Relaxed structures: PbSnF4

Biaxial strain was applied to PbSnF4 in the (010) plane. Positive strain is tensile. Indices refer to the conventional cell of the ordered crystal (C2221). On the tetragonal axes of the simpler crystal in which Sn and Pb aren't told apart, (010) is of the type {110}. The atoms and the rest of the lattice relaxed, so that the only stress is the imposed one.

PbSnF4 (C2221), relaxed in r2SCAN (VASP):
{"group": "C222_1", "cell": {"a": 7.11, "b": 7.231, "c": 8.183}, "sites": [["F", "8c", 0.0545, 0.1851, 0.5772], ["F", "8c", 0.1959, 0.4503, 0.3099], ["Pb", "4a", 0.0383, 0.5, 0], ["Sn", "4b", 0, 0.0246, 0.25]]}

PbSnF4 (C2221), -2% biaxial strain in the (010) plane, relaxed in r2SCAN (VASP):
{"group": "C222_1", "cell": {"a": 6.968, "b": 7.264, "c": 8.02}, "sites": [["F", "8c", 0.055, 0.1864, 0.5757], ["F", "8c", 0.1942, 0.4468, 0.3104], ["Pb", "4a", 0.0478, 0.5, 0], ["Sn", "4b", 0, 0.0259, 0.25]]}

PbSnF4 (C2221), -2% biaxial strain in the (010) plane, relaxed in PBEsol (Quantum ESPRESSO):
{"group": "C222_1", "cell": {"a": 7.037, "b": 7.29, "c": 7.892}, "sites": [["F", "8c", 0.0508, 0.1849, 0.5672], ["F", "8c", 0.1933, 0.4499, 0.3034], ["Pb", "4a", 0.0473, 0.5, 0], ["Sn", "4b", 0, 0.028, 0.25]]}

PbSnF4 (C2221), -1% biaxial strain in the (010) plane, relaxed in r2SCAN (VASP):
{"group": "C222_1", "cell": {"a": 7.039, "b": 7.245, "c": 8.102}, "sites": [["F", "8c", 0.0548, 0.1856, 0.5764], ["F", "8c", 0.195, 0.4488, 0.3099], ["Pb", "4a", 0.0431, 0.5, 0], ["Sn", "4b", 0, 0.0254, 0.25]]}

PbSnF4 (C2221), -1% biaxial strain in the (010) plane, relaxed in PBEsol (Quantum ESPRESSO):
{"group": "C222_1", "cell": {"a": 7.109, "b": 7.283, "c": 7.973}, "sites": [["F", "8c", 0.0496, 0.1844, 0.5676], ["F", "8c", 0.1935, 0.4523, 0.3018], ["Pb", "4a", 0.0425, 0.5, 0], ["Sn", "4b", 0, 0.0265, 0.25]]}

PbSnF4 (C2221), +1% biaxial strain in the (010) plane, relaxed in r2SCAN (VASP):
{"group": "C222_1", "cell": {"a": 7.181, "b": 7.219, "c": 8.266}, "sites": [["F", "8c", 0.0546, 0.1848, 0.5782], ["F", "8c", 0.1972, 0.4514, 0.3104], ["Pb", "4a", 0.033, 0.5, 0], ["Sn", "4b", 0, 0.0236, 0.25]]}

PbSnF4 (C2221), +1% biaxial strain in the (010) plane, relaxed in PBEsol (Quantum ESPRESSO):
{"group": "C222_1", "cell": {"a": 7.253, "b": 7.283, "c": 8.134}, "sites": [["F", "8c", 0.0473, 0.1838, 0.5687], ["F", "8c", 0.1946, 0.4561, 0.2998], ["Pb", "4a", 0.0319, 0.5, 0], ["Sn", "4b", 0, 0.0232, 0.25]]}

PbSnF4 (C2221), +2% biaxial strain in the (010) plane, relaxed in r2SCAN (VASP):
{"group": "C222_1", "cell": {"a": 7.208, "b": 7.252, "c": 8.347}, "sites": [["F", "8c", 0.0483, 0.3011, 0.9384], ["F", "8c", 0.1845, 0.055, 0.1706], ["Pb", "4b", 0, 0.4726, 0.25], ["Sn", "4a", 0.0226, 0, 0.5]]}

PbSnF4 (C2221), +2% biaxial strain in the (010) plane, relaxed in PBEsol (Quantum ESPRESSO):
{"group": "C222_1", "cell": {"a": 7.288, "b": 7.325, "c": 8.215}, "sites": [["F", "8c", 0.0425, 0.3046, 0.9505], ["F", "8c", 0.1835, 0.0462, 0.1804], ["Pb", "4b", 0, 0.474, 0.25], ["Sn", "4a", 0.0215, 0, 0.5]]}

PbSnF4 (C2221), +2% biaxial strain in the (010) plane, other dimensions held, relaxed in r2SCAN (VASP):
{"group": "C222_1", "cell": {"a": 7.23, "b": 7.252, "c": 8.347}, "sites": [["F", "8c", 0.0484, 0.3013, 0.9387], ["F", "8c", 0.1849, 0.0545, 0.1706], ["Pb", "4b", 0, 0.4728, 0.25], ["Sn", "4a", 0.0217, 0, 0.5]]}

PbSnF4 (C2221), +2% biaxial strain in the (010) plane, other dimensions held, relaxed in PBEsol (Quantum ESPRESSO):
{"group": "C222_1", "cell": {"a": 7.282, "b": 7.325, "c": 8.215}, "sites": [["F", "8c", 0.0425, 0.3045, 0.9504], ["F", "8c", 0.1835, 0.0464, 0.1804], ["Pb", "4b", 0, 0.4739, 0.25], ["Sn", "4a", 0.0217, 0, 0.5]]}
